Computed properties of KBiNb2O6 (Amm2)

This crystal was derived from KLaHf2O6 (Amm2; itself made from BaTiO3 by substitution) by replacing La by Bi, then replacing Hf by Nb.

How was it computed?
VASP relaxed the cell in PBEsol, with PBE PAW potentials (O, K_sv, Nb_sv, Bi_d), a 520 eV cutoff, Gaussian smearing of 0.1 eV. A copy was also relaxed with the machine-learned potential SevenNet-l3i5.

Computing times, on virtual CPUs of a shared server
Method | k-points | One run
PBEsol (VASP) | 4×7×7 | 5.7 min on 1 CPU
SevenNet-l3i5 | n/a | under 1 s on 1 CPU
One run is the wall time to compute the 10-atom cell from scratch, at fixed geometry with those k-points, plus any analysis of its bands, orbitals and charges, which differs between methods.

A machine-learned potential finds that this structure, once disturbed, distorts and gains at least 17 meV per atom. The density of states is a broadened average over interpolated bands, and can be 20% or more from the value at the Fermi level itself.

What does the calculation predict?
Formation energy (eV/atom): PBEsol gives −2.230, SevenNet-l3i5 gives −2.064
Volume per atom (Å³): PBEsol gives 13.15, SevenNet-l3i5 gives 13.79
Density of states at E_F (states/eV per atom): PBEsol gives 0.39

It has no band gap in PBEsol, and the states at the Fermi level are mainly Nb d.

What is known of its stability?
At 0 K, SevenNet-l3i5 finds it unstable, with imaginary vibration at the zone centre (down to 26i cm⁻¹).

Where are the atoms?
data_KBiNb2O6
_symmetry_space_group_name_H-M 'Amm2'
_symmetry_Int_Tables_number 38
_cell_length_a 8.103
_cell_length_b 5.657
_cell_length_c 5.737
_cell_angle_alpha 90
_cell_angle_beta 90
_cell_angle_gamma 90
loop_
_atom_site_label
_atom_site_fract_x
_atom_site_fract_y
_atom_site_fract_z
O1 0.2574 0.2453 0.234
O2 0 0 0.4947
O3 0.5 0 0.4707
K1 0 0 0.9925
Bi1 0.5 0 0.0791
Nb1 0.2421 0 0.4935